Relaxed structures: BaLaS2F

Films of BaLaS2F with (100) faces were cut to different thicknesses. Each has the bulk's composition, and bare surfaces. Indices refer to the conventional cell of the ordered crystal (P4/nmm). The in-plane lattice was held at the bulk's, and all atoms relaxed.

BaLaS2F (P4/nmm), relaxed in r2SCAN+SOC (our DFT code):
{"group": "P4/nmm", "origin": 2, "cell": {"a": 4.231, "c": 14.614}, "sites": [["Ba", "2c", 0.25, 0.25, 0.893], ["F", "2a", 0.25, 0.75, 0], ["La", "2c", 0.25, 0.25, 0.3793], ["S", "2c", 0.25, 0.25, 0.2015], ["S", "2c", 0.25, 0.25, 0.5921]]}

BaLaS2F (P4/nmm), relaxed in PBEsol+D3(BJ) (SIESTA):
{"group": "P4/nmm", "origin": 2, "cell": {"a": 4.168, "c": 14.104}, "sites": [["Ba", "2c", 0.25, 0.25, 0.8906], ["F", "2a", 0.25, 0.75, 0], ["La", "2c", 0.25, 0.25, 0.3803], ["S", "2c", 0.25, 0.25, 0.1979], ["S", "2c", 0.25, 0.25, 0.5956]]}

The (100) surface of BaLaS2F (P4/nmm), 4.2 Å film, relaxed in r2SCAN (our DFT code):
10
Lattice="4.231 0 0 0 14.6146 0 0 0 15.0859" pbc="T T F"
S 2.116 11.252 5.699
S 2.116 5.917 6.624
La 2.116 8.854 6.71
F 0 0.759 6.77
Ba 0 12.852 7.22
Ba 2.116 1.763 7.866
F 2.116 13.856 8.316
La 0 5.76 8.376
S 0 8.698 8.462
S 0 3.362 9.387

The (100) surface of BaLaS2F (P4/nmm), 4.2 Å film, relaxed in PBEsol (our DFT code):
10
Lattice="4.1718 0 0 0 14.4399 0 0 0 15.0859" pbc="T T F"
S 2.086 11.127 5.682
S 2.086 5.843 6.657
La 2.086 8.741 6.685
F 0 0.767 6.774
Ba 0 12.704 7.183
Ba 2.086 1.736 7.903
F 2.086 13.672 8.312
La 0 5.699 8.401
S 0 8.596 8.429
S 0 3.313 9.404

The (100) surface of BaLaS2F (P4/nmm), 4.2 Å film, relaxed in r2SCAN+SOC (our DFT code):
10
Lattice="4.2307 0 0 0 14.6144 0 0 0 15.0859" pbc="T T F"
S 2.115 11.252 5.7
S 2.115 5.92 6.62
La 2.115 8.855 6.713
F 0 0.759 6.77
Ba 0 12.852 7.218
Ba 2.115 1.762 7.868
F 2.115 13.855 8.316
La 0 5.759 8.373
S 0 8.695 8.466
S 0 3.363 9.386

The (100) surface of BaLaS2F (P4/nmm), 4.2 Å film, relaxed in HSE06 (our DFT code):
10
Lattice="4.216 0 0 0 14.6888 0 0 0 15.0859" pbc="T T F"
S 2.108 11.284 5.736
S 2.108 6.048 6.516
F 0 0.796 6.773
La 2.108 8.927 6.841
Ba 0 12.96 7.127
Ba 2.108 1.729 7.959
La 0 5.761 8.244
F 2.108 13.893 8.313
S 0 8.64 8.57
S 0 3.405 9.35

The (100) surface of BaLaS2F (P4/nmm), 4.2 Å film, relaxed in PBEsol+D3(BJ) (SIESTA):
10
Lattice="4.1684 0 0 0 14.1012 0 0 0 15.0859" pbc="T T F"
S 2.084 10.913 5.625
La 2.084 8.505 6.547
F 0 0.7 6.728
S 2.084 5.536 6.758
Ba 0 12.323 7.351
Ba 2.084 1.778 7.735
S 0 8.565 8.328
F 2.084 13.401 8.358
La 0 5.596 8.539
S 0 3.189 9.461

The (100) surface of BaLaS2F (P4/nmm), 6.3 Å film, relaxed in r2SCAN (our DFT code):
15
Lattice="4.231 0 0 0 14.6146 0 0 0 17.1717" pbc="T T F"
F 0 0.202 6.38
S 2.116 11.547 6.438
Ba 2.116 1.442 6.624
S 2.116 6.187 6.65
La 2.116 9.001 6.628
S 0 2.855 8.586
La 0 5.636 8.586
S 0 8.833 8.586
Ba 0 12.786 8.586
F 2.116 14.475 8.586
Ba 2.116 1.442 10.548
S 2.116 6.187 10.522
La 2.116 9.001 10.544
S 2.116 11.547 10.734
F 0 0.202 10.792

The (100) surface of BaLaS2F (P4/nmm), 6.3 Å film, relaxed in PBEsol (our DFT code):
15
Lattice="4.1718 0 0 0 14.4399 0 0 0 17.1717" pbc="T T F"
F 0 0.252 6.282
S 2.086 11.408 6.499
Ba 2.086 1.45 6.639
La 2.086 8.872 6.65
S 2.086 6.098 6.675
S 0 2.809 8.586
La 0 5.558 8.586
S 0 8.704 8.586
Ba 0 12.596 8.586
F 2.086 14.305 8.586
Ba 2.086 1.45 10.533
S 2.086 6.098 10.496
La 2.086 8.872 10.522
S 2.086 11.408 10.673
F 0 0.252 10.89

The (100) surface of BaLaS2F (P4/nmm), 6.3 Å film, relaxed in r2SCAN+SOC (our DFT code):
15
Lattice="4.2307 0 0 0 14.6144 0 0 0 17.1717" pbc="T T F"
F 0 0.208 6.376
S 2.115 11.546 6.437
Ba 2.115 1.441 6.624
S 2.115 6.187 6.65
La 2.115 9 6.628
S 0 2.854 8.586
La 0 5.635 8.586
S 0 8.833 8.586
Ba 0 12.783 8.586
F 2.115 14.472 8.586
Ba 2.115 1.441 10.548
S 2.115 6.187 10.522
La 2.115 9 10.543
S 2.115 11.546 10.734
F 0 0.208 10.796

The (100) surface of BaLaS2F (P4/nmm), 6.3 Å film, relaxed in PBEsol+D3(BJ) (SIESTA):
15
Lattice="4.1684 0 0 0 14.1012 0 0 0 17.1717" pbc="T T F"
F 0 0.139 6.375
S 2.084 11.232 6.407
Ba 2.084 1.4 6.617
S 2.084 5.91 6.642
La 2.084 8.701 6.627
S 0 2.695 8.586
La 0 5.437 8.586
S 0 8.604 8.586
Ba 0 12.319 8.586
F 2.084 13.964 8.586
S 2.084 5.91 10.53
La 2.084 8.701 10.545
Ba 2.084 1.4 10.555
F 0 0.139 10.797
S 2.084 11.232 10.765

The (100) surface of BaLaS2F (P4/nmm), 8.3 Å film, relaxed in r2SCAN (our DFT code):
20
Lattice="4.231 0 0 0 14.6146 0 0 0 19.2576" pbc="T T F"
S 2.116 11.913 6.329
F 0 0.822 6.506
S 2.116 6.761 6.451
Ba 2.116 2.051 6.958
La 2.116 9.583 7.404
La 0 5.945 8.063
Ba 0 13.286 8.177
F 2.116 0.226 8.61
S 0 3.298 9.002
S 0 8.658 9.007
S 2.116 5.957 10.251
S 2.116 11.317 10.256
F 0 14.388 10.647
Ba 2.116 1.329 11.08
La 2.116 8.67 11.194
La 0 5.031 11.853
Ba 0 12.563 12.299
S 0 7.854 12.806
F 2.116 13.793 12.751
S 0 2.701 12.928

The (100) surface of BaLaS2F (P4/nmm), 8.3 Å film, relaxed in PBEsol (our DFT code):
20
Lattice="4.1718 0 0 0 14.4399 0 0 0 19.2576" pbc="T T F"
S 2.086 11.823 6.347
F 0 0.935 6.543
S 2.086 6.761 6.509
Ba 2.086 2.135 7.061
La 2.086 9.533 7.49
La 0 5.916 8.084
Ba 0 13.181 8.135
F 2.086 0.279 8.625
S 0 3.295 9.122
S 0 8.553 9.054
S 2.086 11.145 10.136
S 2.086 5.887 10.204
F 0 14.161 10.632
Ba 2.086 1.259 11.123
La 2.086 8.523 11.174
La 0 4.907 11.767
Ba 0 12.305 12.196
S 0 7.679 12.748
F 2.086 13.505 12.715
S 0 2.617 12.911

The (100) surface of BaLaS2F (P4/nmm), 8.3 Å film, relaxed in r2SCAN+SOC (our DFT code):
20
Lattice="4.2307 0 0 0 14.6144 0 0 0 19.2576" pbc="T T F"
S 2.115 11.913 6.33
F 0 0.822 6.507
S 2.115 6.763 6.451
Ba 2.115 2.051 6.958
La 2.115 9.584 7.406
La 0 5.946 8.062
Ba 0 13.287 8.177
F 2.115 0.227 8.611
S 0 3.299 9
S 0 8.657 9.008
S 2.115 5.957 10.249
S 2.115 11.316 10.257
F 0 14.387 10.646
Ba 2.115 1.328 11.08
La 2.115 8.669 11.196
La 0 5.031 11.852
Ba 0 12.563 12.3
S 0 7.852 12.807
F 2.115 13.793 12.751
S 0 2.701 12.927

The (100) surface of BaLaS2F (P4/nmm), 8.3 Å film, relaxed in HSE06 (our DFT code):
20
Lattice="4.216 0 0 0 14.6888 0 0 0 19.2576" pbc="T T F"
S 2.108 6.923 6.449
S 2.108 11.99 6.374
F 0 0.913 6.492
Ba 2.108 2.13 7
La 2.108 9.689 7.517
La 0 6.051 8.016
Ba 0 13.412 8.121
F 2.108 0.278 8.614
S 0 3.402 8.987
S 0 8.688 9.064
S 2.108 6.001 10.193
S 2.108 11.286 10.271
F 0 14.411 10.643
Ba 2.108 1.277 11.137
La 2.108 8.638 11.242
La 0 5 11.741
Ba 0 12.559 12.257
S 0 7.766 12.809
F 2.108 13.776 12.765
S 0 2.699 12.884

The (100) surface of BaLaS2F (P4/nmm), 8.3 Å film, relaxed in PBEsol+D3(BJ) (SIESTA):
20
Lattice="4.1684 0 0 0 14.1012 0 0 0 19.2576" pbc="T T F"
S 2.084 11.565 6.246
F 0 0.947 6.527
S 2.084 6.394 6.478
Ba 2.084 2.155 7.047
La 2.084 9.272 7.369
La 0 5.711 8.14
Ba 0 12.87 8.147
F 2.084 0.284 8.615
S 0 8.379 9
S 0 3.134 9.235
S 2.084 10.967 10.023
S 2.084 5.723 10.257
F 0 13.817 10.643
Ba 2.084 1.231 11.111
La 2.084 8.39 11.118
La 0 4.829 11.889
Ba 0 11.946 12.21
F 2.084 13.154 12.73
S 0 7.707 12.779
S 0 2.536 13.011
